Monoclinic Zr3Ti2O10 from first principles

The starting structure is that of ZrO2 (Fm-3m), with 2/5 of the Zr replaced by Ti in one ordered arrangement.

Method
We optimised the atoms and lattice with plane-wave PBEsol in VASP, keeping the symmetry. We then ran SCAN (GPAW) on the result. For comparison we relaxed it with the machine-learned potential MACE-MPA-0.

Computing times, on virtual CPUs of a shared server
Method | k-points | One run
PBEsol (VASP) | 9×9×9 | not given
SCAN (GPAW) | 9×9×9 | 3.2 h on 8 CPUs
MACE-MPA-0 | n/a | under 1 s on 1 CPU
One run is the wall time to compute the 15-atom cell from scratch, at fixed geometry with those k-points, plus any analysis of its bands, orbitals and charges, which differs between methods.

A machine-learned potential finds that this structure, once disturbed, distorts and gains at least 124 meV per atom.

Structure
The crystal is monoclinic, C2/m (No. 12), with a = 12.204 Å, b = 3.493 Å, c = 8.440 Å, β = 120.2°. Its sites are O 4i (0.6136, 0, 0.134), 4i (0.2033, 0, 0.030), 4i (0.3992, 0, 0.340), 4i (0.0008, 0, 0.234), 4i (0.1952, 0, 0.546); Ti 4i (0.3810, 0, 0.092); Zr 4i (0.1917, 0, 0.292), 2c (0, 0, 1/2). Zr has 8 O at 2.11 to 2.35 Å; Ti has 7 O at 1.94 to 2.20 Å.

Stability
At 0 K, MACE-MPA-0 finds it unstable, with imaginary vibration at the zone centre (down to 87i cm⁻¹).

Properties
Property | PBEsol | MACE-MPA-0 | SCAN
Band gap (eV) | 2.33 | n/a | 2.80
Formation energy (eV/atom) | −3.267 | −3.238 | n/a
Volume per atom (Å³) | 10.37 | 11.00 | n/a
Harmonic-mean hole mass (m_e) | 0.95 | n/a | 0.97

In PBEsol the gap is indirect; the valence edge is mainly O p; the conduction edge is mainly Ti d. mBJ in the program VASP has no result, as it failed a test of convergence.